Relaxed structures: LaPO4

One point defect at a time was put into LaPO4: O interstitial; P interstitial; Cu interstitial. The perfect cell has 36 atoms. Its lattice was held, and the atoms relaxed.

LaPO4 (P6222), relaxed in HSE06:
{"group": "P6_222", "cell": {"a": 7.229, "c": 6.452}, "sites": [["La", "3c", 0, 0.5, "2/3"], ["O", "12k", 0.1359, 0.4479, 0.3124], ["P", "3d", 0, 0.5, "1/6"]]}

A neutral O interstitial in LaPO4 (P6222), 36-atom cell, relaxed in HSE06:
37
Lattice="7.2286 0 0 -3.6143 6.2601 0 0 0 12.9037" pbc="T T T"
La 3.68 0.034 0.087
O 5.091 2.045 0.119
O -1.52 4.393 0.138
P -1.828 3.212 1.07
O -0.658 2.866 2.002
O 4.23 3.52 2.011
La 1.794 3.139 2.141
O 2.755 0.87 2.301
O 0.88 5.438 2.304
P 3.613 0.017 3.249
O 4.468 0.872 4.187
O -0.874 5.418 4.168
La 5.4 3.133 4.303
O 0.635 2.822 4.396
O 2.955 3.563 4.392
P 1.8 3.188 5.332
O 2.162 2.007 6.237
O 1.442 4.318 6.303
O -1.56 4.272 6.522
La -0.084 6.25 6.467
O 5.085 1.925 6.621
P 5.356 3.141 7.515
O 1.95 0.401 8.356
O 4.19 3.496 8.444
O -0.697 2.877 8.477
La 1.745 2.994 8.548
O 0.997 5.326 8.775
O 3.128 1.004 8.963
P 0.329 6.168 9.827
O 4.842 0.761 10.689
La -1.814 3.214 10.743
O -0.662 5.438 10.708
O 0.612 2.777 10.892
O 2.973 3.372 10.889
P 1.792 3.084 11.827
O 2.083 1.909 12.775
O 1.506 4.275 12.762

A neutral O interstitial in LaPO4 (P6222), 36-atom cell, relaxed in PBEsol:
37
Lattice="7.2089 0 0 -3.6044 6.2431 0 0 0 12.8385" pbc="T T T"
La 3.678 0.044 0.088
O 5.06 2.056 0.1
O -1.526 4.417 0.121
P -1.835 3.228 1.062
O -0.658 2.871 1.998
O 4.198 3.541 2.014
La 1.782 3.128 2.131
O 2.752 0.879 2.283
O 0.899 5.42 2.28
P 3.615 0.017 3.237
O 4.478 0.871 4.186
O -0.871 5.394 4.159
La 5.377 3.133 4.28
O 0.613 2.795 4.359
O 2.945 3.549 4.361
P 1.784 3.16 5.306
O 2.147 1.965 6.211
O 1.425 4.289 6.294
La -0.07 6.227 6.446
O -1.574 4.29 6.476
O 5.066 1.926 6.572
P 5.327 3.15 7.476
O 1.963 0.377 8.318
O -0.698 2.882 8.445
O 4.155 3.505 8.416
La 1.732 2.95 8.508
O 1.047 5.29 8.728
O 3.165 1.004 8.887
P 0.372 6.14 9.781
O 4.871 0.77 10.647
La -1.82 3.224 10.685
O -0.646 5.424 10.662
O 0.581 2.751 10.828
O 2.958 3.342 10.816
P 1.77 3.064 11.768
O 2.059 1.885 12.73
O 1.492 4.271 12.702

A neutral O interstitial in LaPO4 (P6222), 36-atom cell, relaxed in r2SCAN:
37
Lattice="7.2361 0 0 -3.6181 6.2667 0 0 0 12.9159" pbc="T T T"
La 3.702 0.045 0.087
O 5.082 2.078 0.111
O -1.532 4.433 0.138
P -1.842 3.245 1.068
O -0.668 2.889 1.996
O 4.221 3.551 2.012
La 1.788 3.134 2.143
O 2.776 0.875 2.309
O 0.902 5.443 2.308
P 3.634 0.014 3.256
O 4.491 0.866 4.2
O -0.863 5.416 4.168
La 5.397 3.141 4.305
O 0.622 2.8 4.4
O 2.948 3.548 4.402
P 1.789 3.164 5.339
O 2.151 1.977 6.242
O 1.428 4.294 6.314
O -1.586 4.296 6.521
La -0.071 6.246 6.483
O 5.084 1.938 6.631
P 5.344 3.163 7.519
O 1.964 0.363 8.38
O 4.174 3.517 8.448
O -0.711 2.908 8.482
La 1.735 2.971 8.56
O 1.042 5.328 8.788
O 3.165 1.003 8.96
P 0.371 6.176 9.836
O 4.884 0.778 10.692
La -1.828 3.248 10.748
O -0.626 5.45 10.721
O 0.592 2.764 10.905
O 2.96 3.355 10.894
P 1.777 3.073 11.838
O 2.069 1.896 12.789
O 1.499 4.273 12.768

A neutral P interstitial in LaPO4 (P6222), 36-atom cell, spin-polarized, relaxed in HSE06:
37
Lattice="7.2286 0 0 -3.6143 6.2601 0 0 0 12.9037" pbc="T T T"
O 5.167 2.13 0.09
O -1.454 4.496 0.136
P -1.752 3.291 1.041
O -0.581 2.937 1.978
O 4.304 3.577 1.998
La 1.885 3.07 2.116
O 2.941 0.852 2.214
O 1.094 5.436 2.251
P 3.802 0.01 3.157
O 4.622 0.881 4.12
O -0.698 5.422 4.084
La -1.743 3.192 4.248
O 0.699 2.758 4.422
O 3.026 3.456 4.437
P 1.844 3.151 5.369
O 1.475 4.364 6.244
La 3.647 0.085 6.281
O 2.172 2.033 6.373
O 5.274 1.994 6.483
O -1.646 4.416 6.492
P 5.375 3.205 7.426
O 4.122 3.29 8.306
O -0.675 3.112 8.416
O 1.045 5.87 8.485
La 1.727 3.472 8.645
P 1.748 0.439 9.075
P 3.84 0.061 9.711
O -2.596 5.636 9.905
O 4.567 1.107 10.541
La -1.836 3.405 10.711
O 0.009 5.133 10.653
O 2.864 3.424 10.832
O 0.557 2.62 10.956
P 1.763 2.982 11.819
O 2.2 1.812 12.714
O 1.508 4.129 12.827
La 3.885 0.027 12.891

A neutral P interstitial in LaPO4 (P6222), 36-atom cell, spin-polarized, relaxed in PBEsol:
37
Lattice="7.2089 0 0 -3.6044 6.2431 0 0 0 12.8385" pbc="T T T"
O 5.151 2.125 0.073
O -1.452 4.509 0.12
P -1.752 3.294 1.033
O -0.576 2.937 1.98
O 4.275 3.583 1.997
La 1.875 3.048 2.111
O 2.941 0.849 2.185
O 1.119 5.408 2.228
P 3.807 0.003 3.139
O 4.628 0.879 4.113
O -0.696 5.395 4.07
La -1.746 3.188 4.226
O 0.678 2.726 4.393
O 3.016 3.44 4.412
P 1.823 3.137 5.351
O 1.444 4.364 6.221
La 3.625 0.09 6.256
O 2.152 2.024 6.379
O 5.245 1.99 6.437
O -1.654 4.429 6.453
P 5.351 3.206 7.39
O 4.097 3.289 8.289
O -0.667 3.104 8.381
O 1.088 5.877 8.419
La 1.71 3.473 8.616
P 1.738 0.447 9.011
P 3.845 0.073 9.648
O -2.584 5.62 9.869
O 4.578 1.106 10.514
O 0.031 5.096 10.578
La -1.828 3.401 10.652
O 2.873 3.419 10.777
O 0.556 2.587 10.868
P 1.758 2.958 11.756
O 2.192 1.78 12.661
La 3.885 0.023 12.817
O 1.481 4.107 12.772

A neutral P interstitial in LaPO4 (P6222), 36-atom cell, spin-polarized, relaxed in r2SCAN:
37
Lattice="7.2361 0 0 -3.6181 6.2667 0 0 0 12.9159" pbc="T T T"
O 5.167 2.14 0.087
O -1.456 4.513 0.132
P -1.758 3.305 1.039
O -0.586 2.948 1.978
O 4.3 3.595 1.995
La 1.883 3.058 2.123
O 2.962 0.848 2.209
O 1.115 5.432 2.258
P 3.821 0.005 3.159
O 4.638 0.881 4.124
O -0.694 5.425 4.083
La -1.751 3.203 4.251
O 0.691 2.754 4.43
O 3.023 3.46 4.447
P 1.834 3.161 5.378
O 1.459 4.382 6.245
La 3.636 0.098 6.292
O 2.162 2.048 6.394
O 5.274 2.002 6.486
O -1.662 4.433 6.503
P 5.375 3.214 7.433
O 4.123 3.293 8.323
O -0.676 3.119 8.419
O 1.074 5.909 8.478
La 1.721 3.487 8.662
P 1.75 0.441 9.087
P 3.858 0.065 9.709
O -2.598 5.649 9.934
O 4.578 1.105 10.561
O 0.042 5.116 10.629
La -1.838 3.407 10.72
O 2.866 3.417 10.85
O 0.551 2.599 10.966
P 1.759 2.962 11.831
O 2.2 1.788 12.723
O 1.496 4.111 12.841
La 3.905 0.019 12.897

A neutral Cu interstitial in LaPO4 (P6222), 36-atom cell, spin-polarized, relaxed in HSE06:
37
Lattice="7.2286 0 0 -3.6143 6.2601 0 0 0 12.9037" pbc="T T T"
La 3.691 0.027 0.023
O -1.578 4.445 0.144
O 5.03 2.095 0.155
P -1.877 3.27 1.09
O -0.695 2.938 2.014
O 4.191 3.589 2.047
La 1.767 3.09 2.166
O 2.855 0.873 2.315
O 0.987 5.442 2.281
P 3.734 0.015 3.236
O 4.593 0.861 4.191
O -0.733 5.402 4.168
La -1.849 3.205 4.317
O 0.579 2.676 4.428
O 2.906 3.387 4.472
P 1.737 2.993 5.389
O 2.076 1.797 6.293
O 1.375 4.124 6.367
La 0.108 6.236 6.441
O 5.071 2.085 6.61
O -1.663 4.469 6.552
P 5.27 3.312 7.52
O 4.059 3.574 8.426
O -0.788 3.108 8.5
La 1.657 2.84 8.624
O 3.052 0.788 8.707
Cu 3.195 6.207 8.715
O 1.22 5.381 8.849
P 0.262 6.239 9.716
O -0.648 5.403 10.622
O 4.669 0.875 10.675
La 5.332 3.259 10.765
O 0.504 2.698 10.946
O 2.864 3.278 10.879
P 1.703 3.015 11.852
O 2.013 1.855 12.813
O 1.453 4.223 12.771

A neutral Cu interstitial in LaPO4 (P6222), 36-atom cell, spin-polarized, relaxed in PBEsol:
37
Lattice="7.2089 0 0 -3.6044 6.2431 0 0 0 12.8385" pbc="T T T"
La 3.682 0.02 0.033
O 5.011 2.081 0.149
O -1.582 4.448 0.126
P -1.876 3.268 1.086
O -0.683 2.94 2.017
O 4.169 3.594 2.054
La 1.765 3.077 2.158
O 2.857 0.877 2.298
O 1.018 5.426 2.256
P 3.752 0.021 3.224
O 4.62 0.874 4.181
O -0.705 5.384 4.168
La -1.837 3.215 4.298
O 0.574 2.652 4.394
O 2.911 3.38 4.44
P 1.737 2.973 5.364
O 2.083 1.769 6.274
O 1.37 4.107 6.355
La 0.145 6.227 6.413
O -1.651 4.496 6.515
O 5.055 2.098 6.559
P 5.261 3.327 7.484
O 4.046 3.58 8.408
O -0.766 3.112 8.468
La 1.658 2.833 8.577
Cu 3.041 6.186 8.553
O 3.031 0.789 8.658
O 1.222 5.353 8.803
P 0.253 6.222 9.679
O 4.659 0.87 10.649
O -0.663 5.374 10.584
La 5.312 3.244 10.709
O 2.858 3.253 10.812
O 0.486 2.662 10.874
P 1.688 2.988 11.792
O 1.436 4.206 12.714
O 1.999 1.824 12.766

A neutral Cu interstitial in LaPO4 (P6222), 36-atom cell, spin-polarized, relaxed in r2SCAN:
37
Lattice="7.2361 0 0 -3.6181 6.2667 0 0 0 12.9159" pbc="T T T"
La 3.712 0.031 0.026
O -1.594 4.482 0.142
O 5.013 2.127 0.158
P -1.893 3.304 1.091
O -0.703 2.97 2.011
O 4.184 3.626 2.054
La 1.765 3.084 2.169
O 2.889 0.881 2.324
O 1.026 5.454 2.279
P 3.777 0.022 3.241
O 4.64 0.87 4.194
O -0.69 5.407 4.174
La -1.853 3.233 4.323
O 0.573 2.65 4.431
O 2.902 3.379 4.483
P 1.732 2.967 5.396
O 2.08 1.765 6.294
O 1.359 4.092 6.384
La 0.15 6.243 6.45
O 5.063 2.123 6.616
O -1.677 4.515 6.559
P 5.256 3.355 7.526
O 4.035 3.614 8.428
O -0.808 3.151 8.512
La 1.632 2.801 8.63
O 3.094 0.788 8.715
Cu 3.146 6.133 8.677
O 1.258 5.372 8.871
P 0.295 6.245 9.733
O -0.623 5.408 10.634
O 4.708 0.876 10.692
La 5.316 3.286 10.772
O 2.842 3.239 10.881
O 0.472 2.676 10.961
P 1.68 2.99 11.862
O 1.991 1.83 12.829
O 1.444 4.209 12.775
